Relaxed structures: In2SeS

In a sheet of In2SeS, every In atom was replaced by Al or Ga. Each began in the structure of In2SeS, and the atoms and the in-plane lattice relaxed within its symmetry.

A sheet of In2SeS, relaxed in LDA (VASP):
4
Lattice="3.8802 0 0 -1.9401 3.3604 0 0 0 18.2582" pbc="T T F"
Se 0 0 6.526
In 0 2.24 7.848
In 0 2.24 10.59
S 0 0 11.733

A sheet of Al2SeS, relaxed in LDA (VASP):
4
Lattice="3.6077 0 0 -1.8039 3.1244 0 0 0 17.8471" pbc="T T F"
Se 0 0 6.519
Al 0 2.083 7.729
Al 0 2.083 10.296
S 0 0 11.323

A sheet of Ga2SeS, relaxed in LDA (VASP):
4
Lattice="3.6188 0 0 -1.8094 3.1339 0 0 0 17.6999" pbc="T T F"
Se 0 0 6.523
Ga 0 2.089 7.731
Ga 0 2.089 10.136
S 0 0 11.177
